Relaxed structures: HZn2BO4

The amount of Si in HZn2BO4 was varied, by putting it in place of one B atom in cells of 64 and 32 atoms. In each cell the atoms and the lattice relaxed.

Si substituting for B in HZn2BO4 (P21), 12.5% Si, spin-polarized, relaxed in HSE06:
64
Lattice="4.6856 -4.97 6.9285 -4.6948 -4.9577 -6.9123 6.8967 -4.9479 -7.2364" pbc="T T T"
H 1.788 -9.088 -10.298
Zn 4.054 -9.837 -9.813
O 4.684 -11.699 -9.744
O 2.109 -9.816 -9.746
O 4.667 -6.735 -9.675
B 5.291 -12.382 -8.722
B 5.337 -7.433 -8.7
O 5.209 -8.796 -8.621
B -0.458 -7.397 -8.55
O 6.063 -11.72 -7.806
O 6.177 -6.769 -7.843
O 0.334 -6.74 -7.643
O 1.878 -9.22 -6.491
Zn 6.909 -12.426 -6.199
Zn 6.987 -7.461 -6.205
Zn 1.194 -7.447 -6.048
Si -2.669 -4.929 -5.776
O 2.774 -11.247 -5.64
B 2.666 -9.88 -5.58
O -2.904 -6.521 -5.55
O 2.722 -6.277 -5.622
B 2.611 -4.91 -5.553
O 5.86 -12.352 -4.551
O 3.299 -9.188 -4.579
O 5.881 -7.301 -4.605
O 3.253 -4.226 -4.555
Zn 3.909 -12.315 -4.472
Zn 3.933 -7.333 -4.51
O 0.142 -7.467 -4.379
O -2.303 -4.208 -4.367
Zn -1.808 -7.527 -4.301
H 6.202 -6.564 -4.064
H 6.188 -11.623 -4.006
H 0.438 -6.727 -3.83
H 6.41 -9.144 -3.316
H 0.685 -9.085 -3.238
H 0.652 -4.17 -3.131
O 6.729 -9.874 -2.769
Zn 8.66 -9.878 -2.823
O 0.979 -9.83 -2.69
Zn 2.936 -9.822 -2.711
O 3.592 -6.696 -2.651
Zn 2.932 -4.858 -2.692
O 3.576 -11.675 -2.61
O 0.986 -4.885 -2.575
O 9.865 -8.794 -1.748
B 4.257 -7.386 -1.672
O 4.153 -8.753 -1.63
O 4.143 -3.809 -1.584
Zn 5.72 -4.937 -1.199
Zn 5.648 -9.912 -1.119
Zn -0.137 -4.992 -0.97
O 5.061 -6.729 -0.776
O 0.666 -9.246 0.519
O 6.508 -9.209 0.476
O 0.682 -4.344 0.674
Zn 5.882 -7.397 0.862
O 1.605 -6.387 1.457
B 1.496 -5.021 1.54
O 4.821 -7.217 2.493
O 2.179 -4.372 2.539
Zn 2.893 -7.28 2.621
H 5.158 -6.485 3.03
Zn 4.533 -4.989 5.813

Si substituting for B in HZn2BO4 (P21), 12.5% Si, spin-polarized, relaxed in PBEsol:
64
Lattice="4.7035 -4.9426 6.7464 -4.73 -4.9245 -6.7148 6.635 -4.8934 -6.8326" pbc="T T T"
H 1.509 -8.942 -9.951
O 1.793 -9.754 -9.451
Zn 3.731 -9.752 -9.348
O 4.286 -11.625 -9.231
O 4.278 -6.694 -9.178
O -1.382 -6.665 -9.131
B 4.93 -12.295 -8.214
B 4.976 -7.378 -8.205
O 4.835 -8.746 -8.099
B -0.694 -7.344 -8.15
O 5.856 -6.712 -7.379
O 5.757 -11.629 -7.34
O 0.161 -6.684 -7.294
O 1.757 -9.147 -6.23
Zn 6.711 -12.325 -5.803
Zn 1.123 -7.378 -5.766
Zn 6.786 -7.404 -5.819
Si -2.633 -4.912 -5.686
O -2.855 -6.521 -5.485
O 2.706 -11.187 -5.445
B 2.586 -9.814 -5.354
O 2.688 -6.249 -5.446
B 2.567 -4.876 -5.353
O 3.252 -9.137 -4.356
O 3.242 -4.202 -4.36
Zn 3.825 -7.276 -4.259
O -2.212 -4.215 -4.269
Zn 3.793 -12.214 -4.223
Zn -1.809 -7.47 -4.165
O 5.77 -7.28 -4.163
O 5.738 -12.256 -4.117
O 0.134 -7.387 -4.069
H 6.054 -6.458 -3.68
H 6.023 -11.441 -3.625
H 0.384 -6.57 -3.566
H 6.174 -8.989 -3.184
H 0.555 -8.95 -3.165
H 0.524 -4.065 -3.112
O 0.814 -9.777 -2.67
O 6.45 -9.804 -2.689
Zn 8.375 -9.789 -2.551
O 0.82 -4.865 -2.609
Zn 2.758 -9.745 -2.512
Zn 2.764 -4.799 -2.522
O 3.349 -6.649 -2.43
B 4.049 -7.325 -1.458
O 3.933 -8.699 -1.388
O 9.52 -8.743 -1.4
O 3.919 -3.792 -1.344
Zn 5.52 -4.892 -1.057
Zn 5.459 -9.842 -0.99
Zn -0.22 -4.967 -0.955
O 4.893 -6.668 -0.593
O 0.676 -9.199 0.498
O 6.442 -9.146 0.523
O 0.721 -4.329 0.617
Zn 5.833 -7.355 0.958
O 1.702 -6.378 1.34
B 1.582 -5.006 1.447
O 2.304 -4.37 2.436
Zn 2.927 -7.246 2.565
O 4.856 -7.233 2.641
H 5.147 -6.409 3.121
Zn 4.464 -4.975 5.668

Si substituting for B in HZn2BO4 (P21), 12.5% Si, spin-polarized, relaxed in r2SCAN:
64
Lattice="4.7188 -4.9588 6.7721 -4.7509 -4.938 -6.7345 6.6294 -4.9002 -6.8329" pbc="T T T"
H 1.502 -8.989 -9.946
O 1.787 -9.767 -9.43
Zn 3.723 -9.779 -9.331
O 4.277 -11.658 -9.221
O -1.396 -6.672 -9.155
O 4.279 -6.709 -9.169
B 4.922 -12.328 -8.21
B -0.712 -7.353 -8.177
B 4.972 -7.396 -8.199
O 4.827 -8.759 -8.086
O 5.86 -6.734 -7.383
O 5.755 -11.664 -7.345
O 0.15 -6.7 -7.329
O 1.734 -9.168 -6.232
Zn 6.714 -12.36 -5.807
Zn 1.112 -7.385 -5.793
Zn 6.795 -7.428 -5.823
Si -2.656 -4.93 -5.672
O -2.881 -6.53 -5.467
O 2.673 -6.249 -5.456
O 2.682 -11.202 -5.45
B 2.567 -9.833 -5.364
B 2.553 -4.879 -5.364
O 3.235 -9.154 -4.373
O 3.22 -4.203 -4.373
Zn 3.808 -7.287 -4.271
O -2.25 -4.228 -4.261
Zn 3.771 -12.241 -4.232
Zn -1.833 -7.501 -4.165
O 5.753 -7.289 -4.187
O 5.713 -12.274 -4.14
O 0.107 -7.385 -4.108
H 6.042 -6.498 -3.693
H 6.006 -11.49 -3.638
H 0.36 -6.596 -3.594
H 6.185 -9.034 -3.162
H 0.552 -8.997 -3.136
H 0.513 -4.088 -3.095
O 6.468 -9.82 -2.658
O 0.823 -9.788 -2.629
O 0.819 -4.857 -2.582
Zn 2.767 -9.762 -2.52
Zn 8.39 -9.816 -2.523
Zn 2.762 -4.8 -2.525
O 3.357 -6.652 -2.434
B 4.052 -7.334 -1.469
O 9.535 -8.759 -1.377
O 3.952 -8.704 -1.419
O 3.916 -3.783 -1.349
Zn 5.453 -9.862 -0.974
Zn 5.506 -4.895 -1.036
Zn -0.226 -4.983 -0.934
O 4.886 -6.681 -0.594
O 0.678 -9.24 0.528
O 6.444 -9.169 0.538
O 0.731 -4.353 0.636
Zn 5.84 -7.368 0.95
O 1.704 -6.398 1.36
B 1.589 -5.03 1.464
O 2.305 -4.393 2.452
Zn 2.92 -7.276 2.591
O 4.851 -7.252 2.629
H 5.151 -6.463 3.122
Zn 4.479 -4.994 5.716

Si substituting for B in HZn2BO4 (P21), 25% Si, spin-polarized, relaxed in HSE06:
32
Lattice="-5.7953 4.9756 0.1334 -5.8177 -5.0007 0.166 4.7135 -0.0107 6.9369" pbc="T T T"
O -5.124 -4.289 0.666
O -5.121 0.634 0.804
Zn -5.765 -2.515 1.18
Zn -5.716 2.467 1.166
Si -9.589 0.021 1.459
O -4.023 3.432 1.523
O -4.193 -1.404 1.611
B -4.313 -0.037 1.687
O -3.451 -4.221 2.733
O -0.986 -2.293 2.657
O -3.645 0.622 2.689
O -6.794 -2.527 2.848
Zn -2.925 -2.321 2.786
Zn -2.923 2.417 2.768
H -0.639 -1.567 3.197
H -6.494 -1.781 3.387
H -0.433 0.78 3.907
H -6.254 0.792 4.011
Zn 1.832 0.079 4.354
O -0.108 0.05 4.456
O -3.362 -1.78 4.645
O -5.956 0.062 4.57
Zn -4.008 0.063 4.584
O -3.271 3.209 4.573
B -2.714 -2.48 5.63
O -2.727 1.137 5.589
B -2.627 2.506 5.562
O -2.85 -3.846 5.7
Zn -1.218 -0.036 6.087
Zn -7.101 -0.028 6.159
O -1.89 -1.823 6.508
O -1.834 3.158 6.472

Si substituting for B in HZn2BO4 (P21), 25% Si, spin-polarized, relaxed in PBEsol:
32
Lattice="-5.6949 4.9357 0.0294 -5.7336 -4.9816 0.0768 4.7498 -0.0145 6.7388" pbc="T T T"
O -5.039 -4.293 0.566
O -4.991 0.61 0.658
Zn -5.551 2.435 1.048
Zn -5.611 -2.508 1.068
Si -9.341 -0.014 1.153
O -3.828 3.359 1.286
O -4.006 -1.436 1.397
B -4.136 -0.063 1.501
O -3.221 -4.237 2.532
O -3.43 0.579 2.495
Zn -2.781 -2.319 2.618
Zn -2.787 2.392 2.6
O -0.845 -2.319 2.686
O -6.577 -2.521 2.766
H -0.541 -1.504 3.172
H -6.321 -1.697 3.255
H -0.398 0.852 3.642
H -6.136 0.839 3.668
O -0.106 0.042 4.141
O -5.871 0.03 4.174
Zn 1.828 0.089 4.207
O -3.36 -1.808 4.448
Zn -3.936 0.049 4.368
O -3.255 3.169 4.375
B -2.672 -2.491 5.426
O -2.68 1.101 5.4
B -2.572 2.476 5.352
O -2.826 -3.86 5.531
Zn -6.954 -0.051 5.8
Zn -1.149 -0.054 5.806
O -1.737 3.129 6.231
O -1.789 -1.832 6.254

Si substituting for B in HZn2BO4 (P21), 25% Si, spin-polarized, relaxed in r2SCAN:
32
Lattice="-5.6849 4.943 0.0255 -5.7382 -5.006 0.0875 4.744 -0.0171 6.7893" pbc="T T T"
O -5.015 -4.311 0.561
O -4.988 0.602 0.674
Zn -5.547 2.434 1.041
Zn -5.609 -2.529 1.063
Si -9.337 -0.031 1.194
O -3.844 3.38 1.329
O -4.017 -1.441 1.422
B -4.142 -0.071 1.52
O -3.444 0.574 2.514
O -3.269 -4.247 2.574
Zn -2.796 2.388 2.621
O -6.591 -2.538 2.75
Zn -2.805 -2.334 2.653
O -0.868 -2.327 2.674
H -0.553 -1.549 3.175
H -6.325 -1.749 3.255
H -6.136 0.8 3.716
H -0.401 0.811 3.701
O -5.859 0.027 4.239
O -0.098 0.039 4.216
Zn 1.834 0.09 4.248
Zn -3.923 0.047 4.395
O -3.225 3.178 4.404
O -3.348 -1.815 4.493
O -2.663 1.108 5.415
B -2.555 2.479 5.38
B -2.669 -2.504 5.469
O -2.823 -3.869 5.575
Zn -6.951 -0.07 5.86
Zn -1.155 -0.063 5.87
O -1.788 -1.849 6.298
O -1.726 3.126 6.264
